Relaxed structures: Cs2AgBi

Superlattices of Cs2AgBi and Cs2LiBi were built with (001) interfaces. Each has n planes of Ag and then n of Li, and n was varied. Each stands free: its atoms and lattice relaxed, so the two kinds of layer share one in-plane lattice. The two pure crystals are given unstrained, in the same structure.

Cs2AgBi (Cmcm), relaxed in PBE (VASP):
{"group": "Cmcm", "cell": {"a": 11.931, "b": 8.642, "c": 7.148}, "sites": [["Ag", "4b", 0, 0.5, 0], ["Bi", "4c", 0, 0.2493, 0.25], ["Cs", "8g", 0.1682, 0.1627, 0.75]]}
